Computed properties of FeNiO2 (Imma)

This crystal was modelled from FeNiO2 (R-3m; itself made from NiO by substitution) by rearranging the Fe and Ni atoms into a pattern of space group Imma.

Method
PBE: plane-wave DFT (VASP), gave the structure
PET-OMat-S: machine-learned potential, relaxed for itself

Computing times, on virtual CPUs of a shared server
Method | k-points | One run
PBE (VASP) | 7×7×7 | 4.6 min on 16 CPUs
PET-OMat-S | n/a | under 1 s on 1 CPU
One run is the wall time to compute the 16-atom cell from scratch, at fixed geometry with those k-points, plus any analysis of its bands, orbitals and charges, which differs between methods.

The density of states is a broadened average over interpolated bands, and can be 20% or more from the value at the Fermi level itself. PBE often misses the gap of magnetic compounds like this one. The spins were started parallel, and another order may lie lower.

Structure
The crystal is orthorhombic (Imma). Its primitive cell in fractional coordinates:
a, b, c = 6.051, 6.061, 6.051 Å; α, β, γ = 120.06°, 59.66°, 120.06°
O 0.7509 0.244 0.7509
O 0.7488 0.747 0.2488
O 0.2509 0.2588 0.2509
O 0.2488 0.747 0.7488
O 0.2509 0.7543 0.2509
O 0.253 0.2512 0.753
O 0.7509 0.7394 0.7509
O 0.753 0.2512 0.253
Fe 0.5009 0.9991 0.0009
Fe 0.5009 0.4991 0.5009
Fe 0.0009 0.9991 0.5009
Fe 0.0009 0.9991 0.0009
Ni 0.0009 0.4991 0.0009
Ni 0.0009 0.4991 0.5009
Ni 0.5009 0.9991 0.5009
Ni 0.5009 0.4991 0.0009

Stability
At 0 K, PET-OMat-S finds almost no stiffness against one strain.

Properties
Method | Formation energy (eV/atom) | Spin moment per atom (μB) | Volume per atom (Å³) | Density of states within 0.4 eV of E_F (states/eV per atom)
PBE | −0.699 | 1.50 | 9.77 | 0.79
PET-OMat-S | n/a | n/a | 10.02 | n/a

It has no band gap in PBE, and the states at the Fermi level are mainly Fe d and Ni d. Local-orbital LDA in the program SIESTA disagrees on the density of states within 0.4 eV of E_F, giving 1.08 states/eV per atom.